Relaxed structures: MnZn2WO6

One point defect at a time was put into MnZn2WO6: Mn-on-Zn antisite (6-fold site); F interstitial. The perfect cell has 40 atoms. Its lattice was held, and the atoms relaxed.

MnZn2WO6 (R3), spin-polarized, not the ground state, relaxed in HSE06:
{"group": "R3", "cell": {"a": 5.241, "c": 14.037}, "sites": [["Mn", "3a", 0, 0, 0.2844], ["O", "9b", 0.0049, 0.2883, 0.8826], ["O", "9b", 0.0356, 0.6814, 0.3882], ["W", "3a", 0, 0, 0.7857], ["Zn", "3a", 0, 0, 0.5317], ["Zn", "3a", 0, 0, 0.996]]}

MnZn2WO6 (R3), spin-polarized, not the ground state, relaxed in PBEsol:
{"group": "R3", "cell": {"a": 5.186, "c": 13.896}, "sites": [["Mn", "3a", 0, 0, 0.2873], ["O", "9b", 0.0131, 0.2974, 0.8831], ["O", "9b", 0.0324, 0.6889, 0.3863], ["W", "3a", 0, 0, 0.7858], ["Zn", "3a", 0, 0, 0.5308], ["Zn", "3a", 0, 0, 0.998]]}

A neutral Mn-on-Zn antisite (6-fold site) in MnZn2WO6 (R3), 40-atom cell, spin-polarized, not the ground state, relaxed in HSE06:
{"group": "R3", "cell": {"a": 10.482, "c": 14.037}, "sites": [["Mn", "3a", 0, 0, 0.2838], ["Mn", "3a", 0, 0, 0.9999], ["Mn", "9b", 0.0018, 0.5012, 0.2842], ["O", "9b", 0.0065, 0.6544, 0.7202], ["O", "9b", 0.007, 0.1562, 0.722], ["O", "9b", 0.008, 0.1901, 0.0561], ["O", "9b", 0.0246, 0.836, 0.2142], ["O", "9b", 0.0257, 0.3362, 0.2175], ["O", "9b", 0.1446, 0.1424, 0.8824], ["O", "9b", 0.1649, 0.6895, 0.2161], ["O", "9b", 0.1734, 0.0159, 0.3894], ["W", "3a", 0, 0, 0.786], ["W", "9b", 0.1677, 0.3355, 0.1194], ["Zn", "3a", 0, 0, 0.5272], ["Zn", "9b", 0.0004, 0.4993, 0.9963], ["Zn", "9b", 0.1657, 0.3335, 0.8633]]}

A neutral Mn-on-Zn antisite (6-fold site) in MnZn2WO6 (R3), 40-atom cell, spin-polarized, not the ground state, relaxed in PBEsol:
{"group": "R3", "cell": {"a": 10.373, "c": 13.896}, "sites": [["Mn", "3a", 0, 0, 0], ["Mn", "3a", 0, 0, 0.2865], ["Mn", "9b", 0.0031, 0.5015, 0.2872], ["O", "9b", 0.0043, 0.1857, 0.0533], ["O", "9b", 0.0057, 0.6824, 0.0521], ["O", "9b", 0.0113, 0.162, 0.7208], ["O", "9b", 0.0236, 0.8396, 0.2151], ["O", "9b", 0.0251, 0.3397, 0.2174], ["O", "9b", 0.1483, 0.1417, 0.8842], ["O", "9b", 0.161, 0.6851, 0.2164], ["O", "9b", 0.1693, 0.0152, 0.3872], ["W", "3a", 0, 0, 0.7862], ["W", "9b", 0.1664, 0.8323, 0.1193], ["Zn", "3a", 0, 0, 0.5227], ["Zn", "9b", 0.0004, 0.4992, 0.9982], ["Zn", "9b", 0.0007, 0.4997, 0.5301]]}

A neutral Mn-on-Zn antisite (6-fold site) in MnZn2WO6 (R3), 40-atom cell, spin-polarized, not the ground state, relaxed in r2SCAN:
{"group": "R3", "cell": {"a": 10.431, "c": 13.97}, "sites": [["Mn", "3a", 0, 0, 0.0003], ["Mn", "3a", 0, 0, 0.2854], ["Mn", "9b", 0.0025, 0.5015, 0.2861], ["O", "9b", 0.0055, 0.188, 0.0551], ["O", "9b", 0.008, 0.6579, 0.7195], ["O", "9b", 0.0091, 0.1595, 0.7215], ["O", "9b", 0.0237, 0.8372, 0.2146], ["O", "9b", 0.0252, 0.3374, 0.2177], ["O", "9b", 0.1464, 0.1425, 0.8832], ["O", "9b", 0.1636, 0.6876, 0.2164], ["O", "9b", 0.1706, 0.0148, 0.3886], ["W", "3a", 0, 0, 0.7861], ["W", "9b", 0.1671, 0.8321, 0.1196], ["Zn", "3a", 0, 0, 0.523], ["Zn", "9b", 0.0003, 0.4991, 0.5286], ["Zn", "9b", 0.0004, 0.4991, 0.9975]]}

A neutral F interstitial in MnZn2WO6 (R3), 40-atom cell, spin-polarized, not the ground state, relaxed in HSE06:
41
Lattice="0 6.052 4.679 -5.2411 3.026 -4.679 -5.2411 -3.026 4.679" pbc="T T T"
F -5.151 2.173 -2.807
O -6.3 4.561 -1.613
Zn -7.966 1.48 -1.492
O -3.314 3.526 -1.42
Zn -5.264 6.163 -1.369
O -6.122 0.919 -1.167
Mn -5.25 2.921 -0.75
O -4.243 6.961 0.171
Zn -2.814 4.466 0.343
O -1.892 0.191 0.634
O -9.391 1.501 0.615
O -7.039 2.796 0.587
Zn -5.47 0.13 0.655
O -4.147 1.68 0.779
O -1.668 2.886 0.775
O -6.751 6.326 0.767
O -7.442 -0.236 0.878
O -4.654 4.523 1.064
W -2.521 1.52 1.673
W -7.933 1.635 1.723
W -5.333 6.108 1.935
Zn -5.149 3.029 2.459
Zn -7.772 -1.262 2.628
O -6.182 1.353 2.567
O -8.522 3.015 2.751
O -3.677 6.263 2.814
O -5.891 -1.653 2.928
O -6.226 4.648 2.948
O -0.877 4.854 2.93
O -3.344 0.231 2.959
O -3.283 2.881 3.038
O -8.971 5.925 2.951
Mn -5.243 0.061 4.023
Mn -7.858 4.459 4.041
Mn -2.748 4.677 4.004
Zn -2.553 1.63 4.619
Zn -10.429 5.929 4.587
O -6.82 2.964 5.274
O -4.426 1.679 5.354
O -4.496 4.451 5.371
W -5.253 3.015 6.296

A neutral F interstitial in MnZn2WO6 (R3), 40-atom cell, spin-polarized, not the ground state, relaxed in PBEsol:
41
Lattice="0 5.9887 4.6321 -5.1863 2.9943 -4.6321 -5.1863 -2.9943 4.6321" pbc="T T T"
F -5.063 2.221 -2.773
Zn -2.504 1.726 -1.954
O -6.224 4.455 -1.604
Zn -7.921 1.457 -1.392
O -3.32 3.46 -1.385
Zn -5.225 6.071 -1.398
O -6.059 0.985 -1.171
Mn -5.186 2.918 -0.679
O -4.274 6.86 0.2
Zn -2.758 4.424 0.325
Zn -5.382 0.078 0.505
O -9.254 1.515 0.502
O -1.899 0.137 0.578
O -6.902 2.819 0.596
O -1.611 2.847 0.722
O -4.159 1.667 0.759
O -6.791 6.245 0.768
O -7.32 -0.222 0.929
O -4.598 4.462 1.015
W -2.507 1.487 1.656
W -7.797 1.597 1.711
W -5.256 6.101 1.847
Zn -5.083 3.035 2.473
O -6.116 1.398 2.691
O -8.509 2.968 2.699
O -3.615 6.149 2.844
O -5.797 -1.613 2.916
O -3.364 0.226 2.936
O -6.138 4.63 2.93
O -0.923 4.779 2.9
O -8.854 5.798 2.913
O -3.211 2.895 3.01
Mn -5.181 0.063 3.995
Mn -7.758 4.403 3.983
Mn -2.701 4.615 3.972
Zn -10.324 5.892 4.546
Zn -2.528 1.608 4.627
O -6.782 2.99 5.192
O -4.423 1.6 5.256
O -4.384 4.389 5.261
W -5.195 2.98 6.227

A neutral F interstitial in MnZn2WO6 (R3), 40-atom cell, spin-polarized, not the ground state, relaxed in r2SCAN:
41
Lattice="0 6.0224 4.6567 -5.2155 3.0112 -4.6567 -5.2155 -3.0112 4.6567" pbc="T T T"
F -5.112 2.2 -2.77
Zn -2.518 1.754 -1.998
O -6.261 4.519 -1.606
Zn -7.939 1.468 -1.467
O -3.31 3.502 -1.398
Zn -5.246 6.124 -1.378
O -6.096 0.926 -1.152
Mn -5.222 2.915 -0.712
O -4.261 6.934 0.181
Zn -2.79 4.444 0.341
Zn -5.431 0.121 0.645
O -1.876 0.17 0.602
O -9.338 1.503 0.557
O -6.986 2.816 0.587
O -4.143 1.676 0.757
O -1.636 2.879 0.751
O -6.763 6.297 0.761
O -7.395 -0.236 0.903
O -4.63 4.494 1.044
W -2.505 1.507 1.663
W -7.883 1.619 1.712
W -5.302 6.1 1.912
Zn -5.118 3.022 2.462
O -6.139 1.359 2.592
O -8.524 2.996 2.727
O -3.64 6.215 2.819
O -5.85 -1.637 2.917
O -3.347 0.218 2.934
O -6.2 4.618 2.932
O -0.895 4.816 2.903
O -8.908 5.866 2.929
O -3.255 2.879 3.022
Mn -5.209 0.061 4.016
Mn -7.813 4.432 4.021
Mn -2.734 4.655 3.995
Zn -2.534 1.63 4.626
Zn -10.379 5.902 4.577
O -6.807 2.972 5.22
O -4.414 1.643 5.3
O -4.454 4.432 5.319
W -5.228 2.995 6.26
